In3NiSn (Cm)

In3NiSn was derived from In3CuSn (Cm; itself made from In by substitution) by replacing Cu by Ni.

PBE: plane-wave DFT (VASP), gave the structure
PET-OMat-S: machine-learned potential, relaxed for itself

Computing times, on virtual CPUs of a shared server
Method | k-points | One run
PBE (VASP) | 12×12×3 | 4.6 min on 1 CPU
PET-OMat-S | n/a | under 1 s on 1 CPU
One run is the wall time to compute the 5-atom cell from scratch, at fixed geometry with those k-points, plus any analysis of its bands, orbitals and charges, which differs between methods.

An atom moved by 0.8 Å as the cell relaxed, so its bonds may not be those that it was built with. A machine-learned potential finds that this structure, once disturbed, distorts and gains at least 59 meV per atom. The density of states is a broadened average over interpolated bands, and can be 20% or more from the value at the Fermi level itself. The properties listed below are for a state with no moment on Ni.

The crystal is monoclinic (Cm). Its primitive cell in POSCAR format:
In3NiSn
1.0
2.9153 -1.6984 -0.2875
2.9153 1.6984 -0.2875
-2.5611 0 12.1917
Ni In Sn
1 3 1
Direct
0.6611 0.6611 0.7947
0.0895 0.0895 0.9425
0.2323 0.2323 0.6464
0.7551 0.7551 0.4211
0.2619 0.2619 0.1953

Property | Method and value
Formation energy (eV/atom) | PBE gives 0.051, PET-OMat-S gives 0.035
Volume per atom (Å³) | PBE gives 23.65, PET-OMat-S gives 23.67
Density of states at E_F (states/eV per atom) | PBE gives 0.52

It has no band gap in PBE. Local-orbital LDA in the program SIESTA disagrees on the volume per atom, giving 21.51 Å³.

At 0 K, PET-OMat-S finds it unstable, with imaginary vibration in a supercell of 80 atoms (down to 68i cm⁻¹). In PBE it is unstable against its elements.